Relaxed structures: Cd3ZnS4

In Cd3ZnS4, every Zn atom was replaced by Be, Mg or Hg. Each began in the structure of Cd3ZnS4, and the atoms and the lattice relaxed within its symmetry.

Cd3BeS4 (R-3m), unstable to distortion according to a learned potential, relaxed in r2SCAN (VASP):
{"group": "R-3m", "cell": {"a": 3.7, "c": 37.153}, "sites": [["Be", "3b", 0, 0, 0.5], ["Cd", "3a", 0, 0, 0], ["Cd", "6c", 0, 0, 0.2453], ["S", "6c", 0, 0, 0.1335], ["S", "6c", 0, 0, 0.3774]]}

Cd3BeS4 (R-3m), unstable to distortion according to a learned potential, relaxed in PBEsol (VASP):
{"group": "R-3m", "cell": {"a": 3.659, "c": 36.829}, "sites": [["Be", "3b", 0, 0, 0.5], ["Cd", "3a", 0, 0, 0], ["Cd", "6c", 0, 0, 0.2451], ["S", "6c", 0, 0, 0.1339], ["S", "6c", 0, 0, 0.3775]]}

Cd3HgS4 (R-3m), unstable to distortion according to a learned potential, relaxed in r2SCAN (VASP):
{"group": "R-3m", "cell": {"a": 3.875, "c": 37.98}, "sites": [["Cd", "3a", 0, 0, 0], ["Cd", "6c", 0, 0, 0.2505], ["Hg", "3b", 0, 0, 0.5], ["S", "6c", 0, 0, 0.1238], ["S", "6c", 0, 0, 0.3747]]}

Cd3HgS4 (R-3m), unstable to distortion according to a learned potential, relaxed in PBEsol (VASP):
{"group": "R-3m", "cell": {"a": 3.834, "c": 37.593}, "sites": [["Cd", "3a", 0, 0, 0], ["Cd", "6c", 0, 0, 0.2505], ["Hg", "3b", 0, 0, 0.5], ["S", "6c", 0, 0, 0.1239], ["S", "6c", 0, 0, 0.3747]]}
